Relaxed structures: Ca2HfZrSbP3

Hydrostatic pressure was applied to Ca2HfZrSbP3. The atoms and the lattice relaxed at each pressure.

Ca2HfZrSbP3 (Pm), relaxed in SCAN+rVV10 (VASP):
{"group": "Pm", "cell": {"a": 6.792, "b": 3.887, "c": 7.166, "beta": 108.35}, "sites": [["Ca", "1a", 0.0091, 0, 0.9934], ["Ca", "1b", 0.4829, 0.5, 0.9788], ["Hf", "1b", 0.0182, 0.5, 0.5199], ["P", "1a", 0.2358, 0, 0.722], ["P", "1b", 0.2602, 0.5, 0.2879], ["P", "1b", 0.7462, 0.5, 0.7212], ["Sb", "1a", 0.7555, 0, 0.266], ["Zr", "1a", 0.4923, 0, 0.5108]]}

Ca2HfZrSbP3 (Pm), at 1 GPa, relaxed in r2SCAN (our DFT code):
{"group": "Pm", "cell": {"a": 6.802, "b": 3.9, "c": 7.153, "beta": 108.41}, "sites": [["Ca", "1a", 0.0087, 0, 0.9936], ["Ca", "1b", 0.4838, 0.5, 0.9799], ["Hf", "1b", 0.0174, 0.5, 0.5187], ["P", "1a", 0.2371, 0, 0.7238], ["P", "1b", 0.2607, 0.5, 0.287], ["P", "1b", 0.7454, 0.5, 0.7219], ["Sb", "1a", 0.7545, 0, 0.2643], ["Zr", "1a", 0.4925, 0, 0.5107]]}

Ca2HfZrSbP3 (Pm), at 1 GPa, relaxed in PBEsol (our DFT code):
{"group": "Pm", "cell": {"a": 6.701, "b": 3.833, "c": 7.09, "beta": 108.18}, "sites": [["Ca", "1a", 0.0094, 0, 0.9934], ["Ca", "1b", 0.4826, 0.5, 0.9787], ["Hf", "1b", 0.0183, 0.5, 0.5195], ["P", "1a", 0.238, 0, 0.7257], ["P", "1b", 0.2604, 0.5, 0.2847], ["P", "1b", 0.7455, 0.5, 0.7233], ["Sb", "1a", 0.7537, 0, 0.2629], ["Zr", "1a", 0.4921, 0, 0.5118]]}

Ca2HfZrSbP3 (Pm), at 1 GPa, relaxed in SCAN+rVV10 (VASP):
{"group": "Pm", "cell": {"a": 6.767, "b": 3.87, "c": 7.136, "beta": 108.31}, "sites": [["Ca", "1a", 0.0093, 0, 0.9934], ["Ca", "1b", 0.4828, 0.5, 0.9794], ["Hf", "1b", 0.018, 0.5, 0.52], ["P", "1a", 0.236, 0, 0.7226], ["P", "1b", 0.2599, 0.5, 0.2867], ["P", "1b", 0.7463, 0.5, 0.7218], ["Sb", "1a", 0.7554, 0, 0.2654], ["Zr", "1a", 0.4923, 0, 0.5108]]}

Ca2HfZrSbP3 (Pm), at 1 GPa, relaxed in HSE06 (our DFT code):
{"group": "Pm", "cell": {"a": 6.788, "b": 3.89, "c": 7.154, "beta": 108.33}, "sites": [["Ca", "1a", 0.0085, 0, 0.9938], ["Ca", "1b", 0.4841, 0.5, 0.9799], ["Hf", "1b", 0.0172, 0.5, 0.5184], ["P", "1a", 0.2378, 0, 0.724], ["P", "1b", 0.2616, 0.5, 0.2876], ["P", "1b", 0.7443, 0.5, 0.721], ["Sb", "1a", 0.754, 0, 0.2646], ["Zr", "1a", 0.4925, 0, 0.5107]]}

Ca2HfZrSbP3 (Pm), at 2 GPa, relaxed in r2SCAN (our DFT code):
{"group": "Pm", "cell": {"a": 6.774, "b": 3.884, "c": 7.124, "beta": 108.4}, "sites": [["Ca", "1a", 0.009, 0, 0.9938], ["Ca", "1b", 0.4834, 0.5, 0.98], ["Hf", "1b", 0.0173, 0.5, 0.5186], ["P", "1a", 0.2373, 0, 0.7243], ["P", "1b", 0.2605, 0.5, 0.286], ["P", "1b", 0.7456, 0.5, 0.7228], ["Sb", "1a", 0.7542, 0, 0.2636], ["Zr", "1a", 0.4926, 0, 0.5108]]}

Ca2HfZrSbP3 (Pm), at 2 GPa, relaxed in PBEsol (our DFT code):
{"group": "Pm", "cell": {"a": 6.673, "b": 3.818, "c": 7.065, "beta": 108.17}, "sites": [["Ca", "1a", 0.0098, 0, 0.9936], ["Ca", "1b", 0.4823, 0.5, 0.9787], ["Hf", "1b", 0.018, 0.5, 0.5194], ["P", "1a", 0.2382, 0, 0.7262], ["P", "1b", 0.2603, 0.5, 0.2838], ["P", "1b", 0.7458, 0.5, 0.7242], ["Sb", "1a", 0.7534, 0, 0.2621], ["Zr", "1a", 0.4922, 0, 0.5119]]}

Ca2HfZrSbP3 (Pm), at 2 GPa, relaxed in SCAN+rVV10 (VASP):
{"group": "Pm", "cell": {"a": 6.741, "b": 3.854, "c": 7.107, "beta": 108.3}, "sites": [["Ca", "1a", 0.0094, 0, 0.9937], ["Ca", "1b", 0.4833, 0.5, 0.9797], ["Hf", "1b", 0.0179, 0.5, 0.5199], ["P", "1a", 0.2362, 0, 0.7232], ["P", "1b", 0.2595, 0.5, 0.2855], ["P", "1b", 0.7463, 0.5, 0.7222], ["Sb", "1a", 0.7553, 0, 0.2651], ["Zr", "1a", 0.4921, 0, 0.5108]]}

Ca2HfZrSbP3 (Pm), at 2 GPa, relaxed in HSE06 (our DFT code):
{"group": "Pm", "cell": {"a": 6.761, "b": 3.874, "c": 7.126, "beta": 108.32}, "sites": [["Ca", "1a", 0.0089, 0, 0.994], ["Ca", "1b", 0.4837, 0.5, 0.9799], ["Hf", "1b", 0.017, 0.5, 0.5183], ["P", "1a", 0.238, 0, 0.7245], ["P", "1b", 0.2615, 0.5, 0.2866], ["P", "1b", 0.7446, 0.5, 0.7219], ["Sb", "1a", 0.7538, 0, 0.2639], ["Zr", "1a", 0.4926, 0, 0.5108]]}

Ca2HfZrSbP3 (Pm), at 4 GPa, relaxed in r2SCAN (our DFT code):
{"group": "Pm", "cell": {"a": 6.723, "b": 3.855, "c": 7.071, "beta": 108.38}, "sites": [["Ca", "1a", 0.0096, 0, 0.994], ["Ca", "1b", 0.4827, 0.5, 0.9801], ["Hf", "1b", 0.0171, 0.5, 0.5185], ["P", "1a", 0.2377, 0, 0.7252], ["P", "1b", 0.2602, 0.5, 0.2844], ["P", "1b", 0.746, 0.5, 0.7243], ["Sb", "1a", 0.7538, 0, 0.2623], ["Zr", "1a", 0.493, 0, 0.5111]]}

Ca2HfZrSbP3 (Pm), at 4 GPa, relaxed in PBEsol (our DFT code):
{"group": "Pm", "cell": {"a": 6.624, "b": 3.788, "c": 7.014, "beta": 108.13}, "sites": [["Ca", "1a", 0.0103, 0, 0.9938], ["Ca", "1b", 0.4816, 0.5, 0.9789], ["Hf", "1b", 0.0177, 0.5, 0.5193], ["P", "1a", 0.2387, 0, 0.7272], ["P", "1b", 0.2599, 0.5, 0.2822], ["P", "1b", 0.7462, 0.5, 0.7259], ["Sb", "1a", 0.753, 0, 0.2608], ["Zr", "1a", 0.4926, 0, 0.512]]}

Ca2HfZrSbP3 (Pm), at 4 GPa, relaxed in SCAN+rVV10 (VASP):
{"group": "Pm", "cell": {"a": 6.695, "b": 3.824, "c": 7.05, "beta": 108.23}, "sites": [["Ca", "1a", 0.01, 0, 0.9941], ["Ca", "1b", 0.482, 0.5, 0.9806], ["Hf", "1b", 0.0177, 0.5, 0.5193], ["P", "1a", 0.2363, 0, 0.724], ["P", "1b", 0.2595, 0.5, 0.2835], ["P", "1b", 0.7467, 0.5, 0.7237], ["Sb", "1a", 0.755, 0, 0.2636], ["Zr", "1a", 0.4928, 0, 0.5112]]}

Ca2HfZrSbP3 (Pm), at 4 GPa, relaxed in HSE06 (our DFT code):
{"group": "Pm", "cell": {"a": 6.713, "b": 3.844, "c": 7.072, "beta": 108.3}, "sites": [["Ca", "1a", 0.0095, 0, 0.9942], ["Ca", "1b", 0.4829, 0.5, 0.9801], ["Hf", "1b", 0.0168, 0.5, 0.5183], ["P", "1a", 0.2384, 0, 0.7255], ["P", "1b", 0.2611, 0.5, 0.2849], ["P", "1b", 0.745, 0.5, 0.7236], ["Sb", "1a", 0.7533, 0, 0.2625], ["Zr", "1a", 0.493, 0, 0.511]]}
